Monoclinic HgBiOS from first principles

The starting structure is a calculated one from the Open Quantum Materials Database.

How was it computed?
The geometry is from r2SCAN (our DFT code, 500 eV cutoff) under symmetry constraints. Single-point runs followed with the hybrid HSE06 (our DFT code). Values from PBEsol (our DFT code) follow a separate relaxation.

Computing times, on virtual CPUs of a shared AMD EPYC server
Method | k-points | One run
r2SCAN (our DFT code) | 6×6×2 | 55 s on 1 CPU
PBEsol (our DFT code) | 6×6×2 | 37 s on 1 CPU
r2SCAN (our DFT code, second run) | 6×6×2 | 80 s on 1 CPU
TASK (VASP) | 6×6×2 | not given
B1WC (VASP) | 4×4×1 | not given
HSE06 (our DFT code) | 4×4×1 | 46 s on 1 CPU
One run is the wall time to compute the 8-atom cell from scratch, at fixed geometry with those k-points, plus any analysis of its bands, orbitals and charges, which differs between methods.

Spin-orbit coupling is left out of the properties listed below, though the crystal holds Bi and Hg. The formation energy's elemental references include the S8 molecule.

What does the calculation predict?
Property | r2SCAN | HSE06 | PBEsol
Band gap (eV) | 2.03 | 2.48 | 1.36
Formation energy (eV/atom) | −0.715 | n/a | −0.675
Volume per atom (Å³) | 21.62 | n/a | 20.79
Bulk modulus (GPa) | n/a | n/a | 38
Harmonic-mean electron mass (m_e) | 0.368 | n/a | 0.282
Harmonic-mean hole mass (m_e) | n/a | n/a | 1.07

In r2SCAN the gap is indirect; the conduction edge is mainly Hg s and Bi p.

What is known of its stability?
At 0 K, r2SCAN finds a vibration that is very soft or unstable.

Where are the atoms?
data_HgBiOS
_symmetry_space_group_name_H-M 'C2'
_symmetry_Int_Tables_number 5
_cell_length_a 5.518
_cell_length_b 5.494
_cell_length_c 11.553
_cell_angle_alpha 90
_cell_angle_beta 99.03
_cell_angle_gamma 90
loop_
_atom_site_label
_atom_site_fract_x
_atom_site_fract_y
_atom_site_fract_z
O1 0 0.2843 0
O2 0 0.7851 0
S1 0.3259 0.0492 0.2468
Hg1 0.1162 0.1208 0.4102
Bi1 0.2978 0.5215 0.111

Bi has 4 O at 2.24 to 2.40 Å.